Orthorhombic TaNb2Ni3 from first principles

The starting structure is that of NbRh (Pmma), with Rh replaced by Ni, and the Nb on one of its sites replaced by Ta.

VASP relaxed the atoms and the lattice in PBE, with PBE PAW potentials (Ni_pv, Nb_pv, Ta_pv), a 520 eV cutoff, Gaussian smearing of 0.1 eV and 2×10×6 k-points along the computed cell's own vectors. The spins are collinear and spin–orbit coupling is left out, so no moment has an orbital part. An atom's moment is the part within a sphere round it, so the atoms' moments needn't add up to the cell's.

Computing times, on virtual CPUs of a shared Intel Xeon server
Method | k-points | Work | Runs | Total CPU time
PBE (VASP) | 2×10×6 | 1 cell of 12 atoms, relaxed | 7 | 8.8 h
A total includes any relaxation, mostly from another method's geometry, and further runs for band edges, spin states, other properties or references, whose cells and meshes can differ.

The PBE formation energy is against the pure elements, each relaxed by the same method, and has no fitted corrections. In a test on known compounds, such values lay typically 0.05 eV per atom from measured enthalpies, and over 0.18 in one case of ten. It doesn't show whether the crystal is stable against other compounds.

Property | Method and value
Net spin moment of the 12-atom cell | PBE gives 0.00 μB
Formation energy | PBE gives −0.164 eV/atom
Volume | PBE gives 14.37 Å³ per atom

In PBE the state given has no atom with a moment of 0.1 μB or more, and no gap or one of under 0.1 eV. Its spins started with sizes of 1.5 μB on Ni. The crystal was first relaxed from a start with parallel spins, and two other patterns of signs were then tried at that geometry. Both ended with much the same moments as the first. An order that wasn't tried may lie lower. The relaxation kept the symmetry of the atoms and their starting spins. Any distortions of under 0.02 Å were then averaged out.

The crystal is orthorhombic (Pmma). Its 12-atom cell in POSCAR format:
TaNb2Ni3
1.0
13.2651 0 0
0 2.7618 0
0 0 4.707
Ni Nb Ta
6 4 2
Direct
0.25 0.5 0.5125
0.75 0.5 0.4875
0.5837 0.5 0.8379
0.4163 0.5 0.1621
0.9163 0.5 0.8379
0.0837 0.5 0.1621
0.5826 0 0.3361
0.4174 0 0.6639
0.9174 0 0.3361
0.0826 0 0.6639
0.25 0 0.0356
0.75 0 0.9644

Spin moments in μB, in the same order of atoms:
PBE: 0.00 0.00 0.00 0.00 0.00 0.00 0.00 0.00 0.00 0.00 0.00 0.00